Relaxed structures: Si2CGe

In Si2CGe, a fraction x of the Ge atoms was replaced by Sn. Every composition used one cell of 8 atoms with 2 of these sites, and the atoms and the lattice relaxed.

Si2CGe (Pmn21), relaxed in PBE:
{"group": "Pmn2_1", "cell": {"a": 3.541, "b": 7.17, "c": 4.993}, "sites": [["C", "2a", 0, 0.8935, 0.7363], ["Ge", "2a", 0, 0.104, 0.4638], ["Si", "2a", 0, 0.3725, 0.7564], ["Si", "2a", 0, 0.6647, 0.5435]]}
